Orthorhombic ScPdP from first principles

The starting structure is a calculated one, made by putting other elements into a structure from the Materials Project or the Crystallography Open Database and relaxing it with the learned potential PET-OMat.

Method
Our DFT code relaxed the cell in r2SCAN, with our DFT code's soft PAW datasets, plane waves to 500 eV, Gaussian smearing of 0.02 eV. A copy was also relaxed with PBEsol (our DFT code) and the machine-learned potential MACE-MPA-0.

Computing times, on virtual CPUs of a shared AMD EPYC server
Method | k-points | One run
r2SCAN (our DFT code) | 4×7×4 | 70 s on 1 CPU
r2SCAN (VASP) | 4×7×4 | not given
PBEsol (our DFT code) | 4×7×4 | 38 s on 1 CPU
r2SCAN (our DFT code, second run) | 4×7×4 | 46 s on 1 CPU
TASK (VASP) | 4×7×4 | not given
HISS (our DFT code) | 3×4×3 | 84 s on 2 CPUs
HSE06 (our DFT code) | 3×4×3 | 71 s on 2 CPUs
MACE-MPA-0 | n/a | under 1 s on 1 CPU
One run is the wall time to compute the 12-atom cell from scratch, at fixed geometry with those k-points, plus any analysis of its bands, orbitals and charges, which differs between methods. Semilocal runs correct the energies, forces and stresses of HISS (our DFT code) and HSE06 (our DFT code) for a coarse k-mesh, and a single run's time leaves them out.

The formation energy's elemental references include orthorhombic P.

Structure
The crystal is orthorhombic (Pnma). Its primitive cell in fractional coordinates:
a, b, c = 6.583, 3.827, 7.512 Å; α, β, γ = 90°, 90°, 90°
P 0.7431 0.25 0.3744
P 0.2569 0.75 0.6256
P 0.7569 0.75 0.8744
P 0.2431 0.25 0.1256
Sc 0.5346 0.25 0.6831
Sc 0.4654 0.75 0.3169
Sc 0.9654 0.75 0.1831
Sc 0.0346 0.25 0.8169
Pd 0.6451 0.25 0.0613
Pd 0.3549 0.75 0.9387
Pd 0.8549 0.75 0.5613
Pd 0.1451 0.25 0.4387

Properties
Property | r2SCAN | PBEsol | MACE-MPA-0
Formation energy (eV/atom) | −1.351 | −1.335 | −1.244
Volume per atom (Å³) | 15.77 | 15.32 | 16.05
Bulk modulus (GPa) | n/a | 155 | 143
Shear modulus (GPa) | n/a | 82 | 67
Debye temperature from elasticity (K) | n/a | 470 | 431
Highest TO phonon at Γ (cm⁻¹) | n/a | 361 | 296

It has no band gap in r2SCAN. It has none in HISS or HSE06 either.

Stability
At 0 K, PBEsol finds no imaginary vibration at the zone centre.